Trigonal EuSrAsI from first principles

The starting structure is that of EuSrTe2 (R-3m), with Te replaced by equal parts of As and I in one ordered arrangement.

PBEsol: plane-wave DFT (VASP), gave the structure
HSE06: hybrid DFT (VASP), at the PBEsol geometry
PET-OMat-S: machine-learned potential, relaxed for itself

Computing times, on virtual CPUs of a shared Intel Xeon server
Method | k-points | One run
PBEsol (VASP) | 7×7×7 | 71 s on 12 CPUs
r2SCAN (VASP) | 7×7×7 | 14 min on 2 CPUs
HSE06 (VASP) | 4×4×4 | 7.1 min on 16 CPUs
PET-OMat-S | n/a | under 1 s on 1 CPU
One run is the wall time to compute the 4-atom cell from scratch, at fixed geometry with those k-points, plus any analysis of its bands, orbitals and charges, which differs between methods.

Spin-orbit coupling is left out of the properties listed below, though the crystal holds I. The formation energy's elemental references include the I2 molecule. PBEsol: Without U the 4f levels lie too near the Fermi level. HSE06: An open 4f shell can settle in one of several states. Bulk EuSrAsI was computed with parallel spins. At its relaxed geometry under PBEsol, one antiparallel start ends within 15 meV per magnetic atom, so the true order is left open.

The crystal is trigonal (R3m). Its primitive cell in extended XYZ format, in Å:
4
Lattice="-4.4591 0 0 2.2296 -3.8617 0 2.2296 1.2872 7.5642" pbc="T T T"
As 0 -2.574 1.816
Sr -2.23 -1.287 3.45
I 0 0 5.736
Eu 0 0 0.344

Sr has 3 As at 3.05 and 3 I at 3.44 Å; Eu has 3 As at 2.97 and 3 I at 3.37 Å.

At 0 K, PET-OMat-S finds no imaginary vibration in a supercell of 32 atoms.

Property | PBEsol | HSE06 | PET-OMat-S
Band gap (eV) | 0.00 | 1.03 | n/a
Formation energy (eV/atom) | −1.522 | n/a | −1.493
Spin moment per atom (μB) | 1.75 | 1.75 | n/a
Volume per atom (Å³) | 32.56 | n/a | 35.20
Bulk modulus (GPa) | n/a | n/a | 26

It has no band gap in PBEsol.